Relaxed structures: Cd5ZnS5Se

The amount of As in Cd5ZnS5Se was varied, by putting it in place of one S atom (site 1 of 5) in cells of 36, 24 and 12 atoms. In each cell the atoms and the lattice relaxed.

Cd5ZnS5Se (Cm), relaxed in PBEsol (our DFT code):
{"group": "Cm", "cell": {"a": 15.167, "b": 4.078, "c": 9.748, "beta": 105.21}, "sites": [["Cd", "2a", 0.0556, 0, 0.6059], ["Cd", "2a", 0.2183, 0.5, 0.9546], ["Cd", "2a", 0.2756, 0.5, 0.5624], ["Cd", "2a", 0.3944, 0, 0.2715], ["Cd", "2a", 0.4472, 0, 0.8912], ["S", "2a", 0.0953, 0.5, 0.0871], ["S", "2a", 0.1511, 0.5, 0.6886], ["S", "2a", 0.318, 0, 0.0103], ["S", "2a", 0.4314, 0.5, 0.7353], ["S", "2a", 0.4939, 0.5, 0.3394], ["Se", "2a", 0.2576, 0, 0.3898], ["Zn", "2a", 0.1075, 0, 0.2179]]}

Cd5ZnS5Se (Cm), relaxed in vdW-DF3-opt2 (Quantum ESPRESSO):
{"group": "Cm", "cell": {"a": 15.334, "b": 4.112, "c": 9.847, "beta": 105.35}, "sites": [["Cd", "2a", 0.0553, 0, 0.6056], ["Cd", "2a", 0.218, 0.5, 0.9552], ["Cd", "2a", 0.2753, 0.5, 0.5625], ["Cd", "2a", 0.3943, 0, 0.2716], ["Cd", "2a", 0.4472, 0, 0.8913], ["S", "2a", 0.0954, 0.5, 0.0876], ["S", "2a", 0.1512, 0.5, 0.6888], ["S", "2a", 0.3181, 0, 0.01], ["S", "2a", 0.4315, 0.5, 0.735], ["S", "2a", 0.4943, 0.5, 0.3389], ["Se", "2a", 0.2576, 0, 0.3894], ["Zn", "2a", 0.1076, 0, 0.2182]]}

Cd5ZnS5Se (Cm), relaxed in r2SCAN+rVV10 (our DFT code):
{"group": "Cm", "cell": {"a": 15.235, "b": 4.091, "c": 9.788, "beta": 105.18}, "sites": [["Cd", "2a", 0.0555, 0, 0.6054], ["Cd", "2a", 0.2182, 0.5, 0.9552], ["Cd", "2a", 0.2754, 0.5, 0.5623], ["Cd", "2a", 0.3944, 0, 0.2715], ["Cd", "2a", 0.4475, 0, 0.8912], ["S", "2a", 0.0953, 0.5, 0.0878], ["S", "2a", 0.1511, 0.5, 0.6891], ["S", "2a", 0.3182, 0, 0.0101], ["S", "2a", 0.4313, 0.5, 0.7348], ["S", "2a", 0.4942, 0.5, 0.339], ["Se", "2a", 0.2573, 0, 0.3893], ["Zn", "2a", 0.1077, 0, 0.2182]]}

As substituting for S (site 1 of 5) in Cd5ZnS5Se (Cm), 6.67% As, spin-polarized, relaxed in r2SCAN (our DFT code):
36
Lattice="7.692 -6.1517 -0.0187 7.692 6.1517 -0.0187 -2.617 0 9.5371" pbc="T T T"
Cd 11.911 -2.051 0.409
Cd 4.192 -0.002 0.438
Cd 11.884 2.052 0.42
Cd 8.22 -4.12 0.984
Cd 8.22 0.019 0.984
Cd 8.2 4.101 1.033
S 8.091 -2.051 2.446
S 0.357 0.006 2.538
S 8.049 2.044 2.519
S 4.541 -4.095 2.951
S 4.541 -0.006 2.951
S 4.56 4.101 2.958
Cd 5.873 -2.051 3.695
Cd 13.497 0.011 3.73
Cd 5.805 2.039 3.749
Cd 10 -2.051 4.123
Cd 10.008 2.084 4.145
Cd 2.316 -0.033 4.164
Se 2.077 -2.051 5.842
Se 9.876 0.01 5.772
Se 2.184 2.041 5.791
As 6.018 -2.051 6.278
S -1.643 0.015 6.31
S 6.049 2.035 6.291
Cd 7.495 -4.114 6.909
Cd 7.495 0.013 6.909
Cd 7.378 4.101 6.941
Zn 11.692 0.007 7.433
Zn 3.945 -2.051 7.479
Zn 4 2.043 7.452
S 3.788 -4.123 8.72
S 3.788 0.022 8.72
S 3.833 4.101 8.692
S 0.175 -2.051 9.442
S 7.898 0 9.41
S 0.206 2.05 9.429

As substituting for S (site 1 of 5) in Cd5ZnS5Se (Cm), 6.67% As, spin-polarized, relaxed in PBEsol (our DFT code):
36
Lattice="7.6215 -6.1049 -0.0256 7.6215 6.1049 -0.0256 -2.6017 0 9.4476" pbc="T T T"
Cd 11.792 -2.035 0.391
Cd 4.155 0.001 0.432
Cd 11.777 2.034 0.407
Cd 8.148 -4.09 0.968
Cd 8.148 0.02 0.968
Cd 8.127 4.07 1.017
S 8.013 -2.035 2.411
S 0.349 0.005 2.512
S 7.97 2.03 2.486
S 4.5 -4.063 2.922
S 4.5 -0.007 2.922
S 4.509 4.07 2.924
Cd 5.821 -2.035 3.66
Cd 13.368 0.008 3.683
Cd 5.747 2.027 3.709
Cd 9.901 -2.035 4.077
Cd 2.294 -0.031 4.117
Cd 9.916 2.066 4.091
Se 9.772 0.012 5.707
Se 2.151 2.023 5.733
Se 2.059 -2.035 5.779
As 5.969 -2.035 6.214
S -1.629 0.002 6.249
S 5.992 2.033 6.223
Cd 7.402 -4.083 6.827
Cd 7.402 0.013 6.827
Cd 7.314 4.07 6.868
Zn 3.912 -2.035 7.41
Zn 11.581 0.003 7.354
Zn 3.96 2.032 7.38
S 3.744 -4.093 8.634
S 3.744 0.023 8.634
S 3.784 4.07 8.611
S 7.817 0.004 9.309
S 0.195 2.031 9.335
S 0.169 -2.035 9.357

As substituting for S (site 1 of 5) in Cd5ZnS5Se (Cm), 6.67% As, spin-polarized, relaxed in r2SCAN+rVV10 (our DFT code):
36
Lattice="7.6756 -6.0813 0.0004 7.6756 6.0813 0.0004 -2.5878 0 9.5255" pbc="T T T"
Cd 4.176 -0.014 0.432
Cd 11.852 2.042 0.433
Cd 11.925 -2.027 0.462
Cd 8.194 -4.064 1
Cd 8.194 0.01 1
Cd 8.177 4.054 1.059
S 8.063 -2.027 2.482
S 0.358 0.013 2.544
S 8.034 2.014 2.545
S 4.518 -4.048 2.932
S 4.518 -0.006 2.932
S 4.575 4.054 2.981
Cd 5.834 -2.027 3.716
Cd 13.478 0.034 3.774
Cd 5.802 1.993 3.774
Cd 9.987 -2.027 4.115
Cd 2.315 -0.04 4.156
Cd 9.99 2.067 4.157
Se 9.896 0.003 5.791
Se 2.22 2.024 5.791
Se 2.059 -2.027 5.852
As 5.996 -2.027 6.269
S -1.611 0.08 6.303
S 6.065 1.947 6.304
Cd 7.341 4.054 6.933
Cd 7.561 -4.023 6.965
Cd 7.561 -0.031 6.965
Zn 3.927 -2.027 7.472
Zn 11.698 0.017 7.457
Zn 4.023 2.01 7.456
S 3.803 -4.069 8.725
S 3.803 0.015 8.725
S 3.865 4.054 8.692
S 0.17 -2.027 9.407
S 0.231 2.041 9.45
S 7.907 -0.014 9.45

As substituting for S (site 1 of 5) in Cd5ZnS5Se (Cm), 10% As, spin-polarized, relaxed in r2SCAN (our DFT code):
24
Lattice="-7.6757 2.0121 -0.001 0.0244 8.139 -0.0131 2.581 -4.0467 -9.6335" pbc="T T T"
Cd -0.897 -2.035 -9.152
Cd -0.903 2.04 -9.211
Cd -4.558 0.011 -8.597
Cd -4.55 4.06 -8.613
S -4.715 2.041 -7.066
S -4.668 6.105 -7.12
S -0.553 2.033 -6.695
S -0.568 -2.011 -6.644
Cd 0.759 4.071 -5.905
Cd 0.715 0.016 -5.832
Cd -2.752 2.073 -5.442
Cd -2.767 6.123 -5.429
Se -2.894 0.039 -3.75
Se -2.917 4.09 -3.736
S -6.71 2.003 -3.278
As -6.733 6.082 -3.342
Cd -5.304 4.024 -2.606
Cd -5.261 8.107 -2.631
Zn -1.076 -0.007 -2.079
Zn -1.087 4.054 -2.039
S -1.265 2.011 -0.793
S -1.248 6.115 -0.814
S -4.868 4.039 -0.121
S -4.857 8.135 -0.13

As substituting for S (site 1 of 5) in Cd5ZnS5Se (Cm), 10% As, spin-polarized, relaxed in PBEsol (our DFT code):
24
Lattice="-7.6122 1.9945 0.004 0.0232 8.0641 -0.0132 2.5664 -4.0096 -9.551" pbc="T T T"
Cd -0.884 -2.017 -9.069
Cd -0.892 2.022 -9.131
Cd -4.51 0.011 -8.519
Cd -4.506 4.024 -8.533
S -4.629 6.05 -7.053
S -4.673 2.022 -7.002
S -0.562 -1.992 -6.584
S -0.544 2.013 -6.638
Cd 0.754 4.034 -5.858
Cd 0.714 0.016 -5.782
Cd -2.725 2.055 -5.4
Cd -2.742 6.066 -5.382
Se -2.869 0.041 -3.716
Se -2.888 4.05 -3.703
As -6.675 6.028 -3.31
S -6.649 1.985 -3.249
Cd -5.255 3.988 -2.587
Cd -5.214 8.037 -2.606
Zn -1.061 -0.006 -2.057
Zn -1.077 4.016 -2.011
S -1.257 1.992 -0.778
S -1.241 6.06 -0.8
S -4.83 4.001 -0.12
S -4.821 8.062 -0.125

As substituting for S (site 1 of 5) in Cd5ZnS5Se (Cm), 10% As, spin-polarized, relaxed in r2SCAN+rVV10 (our DFT code):
24
Lattice="-7.6436 1.9953 -0.0006 0.0278 8.0842 -0.0146 2.5697 -4.0165 -9.5972" pbc="T T T"
Cd -0.898 2.026 -9.185
Cd -0.892 -2.022 -9.118
Cd -4.54 0.013 -8.563
Cd -4.532 4.03 -8.581
S -4.644 6.064 -7.09
S -4.696 2.028 -7.031
S -0.551 2.019 -6.679
S -0.567 -1.996 -6.622
Cd 0.759 4.043 -5.886
Cd 0.712 0.018 -5.803
Cd -2.735 2.065 -5.425
Cd -2.75 6.084 -5.41
Se -2.878 0.044 -3.733
Se -2.9 4.065 -3.716
S -6.683 1.985 -3.265
As -6.708 6.037 -3.334
Cd -5.278 3.995 -2.601
Cd -5.231 8.046 -2.627
Zn -1.069 -0.007 -2.069
Zn -1.08 4.024 -2.027
S -1.259 1.996 -0.787
S -1.24 6.073 -0.811
S -4.853 4.008 -0.124
S -4.84 8.079 -0.133

As substituting for S (site 1 of 5) in Cd5ZnS5Se (Cm), 20% As, relaxed in r2SCAN (our DFT code):
12
Lattice="0 -3.9938 0 -7.7876 1.9969 -0.014 2.6091 0 -9.7544" pbc="T T T"
Cd -0.935 -1.997 -9.277
Cd -4.629 0 -8.741
S -4.772 -1.997 -7.178
S -0.615 -1.997 -6.777
Cd 0.74 0 -5.971
Cd -2.826 -1.997 -5.523
Se -2.929 0 -3.775
As 0.904 0 -3.375
Cd -5.295 0 -2.643
Zn -1.13 0 -2.047
S -1.308 -1.997 -0.758
S -4.961 0 -0.139

As substituting for S (site 1 of 5) in Cd5ZnS5Se (Cm), 20% As, relaxed in PBEsol (our DFT code):
12
Lattice="0 -3.9737 0 -7.6797 1.9868 0.0004 2.5908 0 -9.6915" pbc="T T T"
Cd -0.912 -1.987 -9.209
Cd -4.544 0 -8.663
S -4.69 -1.987 -7.123
S -0.594 -1.987 -6.731
Cd 0.74 0 -5.939
Cd -2.774 -1.987 -5.473
Se -2.877 0 -3.746
As 0.898 0 -3.365
Cd -5.229 0 -2.621
Zn -1.105 0 -2.011
S -1.29 -1.987 -0.744
S -4.893 0 -0.138

As substituting for S (site 1 of 5) in Cd5ZnS5Se (Cm), 20% As, relaxed in vdW-DF3-opt2 (Quantum ESPRESSO):
12
Lattice="0 -4.0055 0 -7.7714 2.0027 0.0048 2.6272 0 -9.7941" pbc="T T T"
Cd -0.916 -2.003 -9.308
Cd -4.594 0 -8.752
S -4.746 -2.003 -7.191
S -0.601 -2.003 -6.804
Cd 0.752 0 -5.998
Cd -2.803 -2.003 -5.532
Se -2.904 0 -3.779
As 0.906 0 -3.397
Cd -5.281 0 -2.65
Zn -1.113 0 -2.03
S -1.307 -2.003 -0.751
S -4.956 0 -0.136

As substituting for S (site 1 of 5) in Cd5ZnS5Se (Cm), 20% As, relaxed in r2SCAN+rVV10 (our DFT code):
12
Lattice="0 -3.9648 0 -7.7505 1.9824 -0.0118 2.5993 0 -9.725" pbc="T T T"
Cd -0.928 -1.982 -9.251
Cd -4.606 0 -8.713
S -4.746 -1.982 -7.147
S -0.613 -1.982 -6.762
Cd 0.74 0 -5.951
Cd -2.808 -1.982 -5.505
Se -2.909 0 -3.756
As 0.897 0 -3.368
Cd -5.268 0 -2.64
Zn -1.121 0 -2.035
S -1.302 -1.982 -0.751
S -4.945 0 -0.143
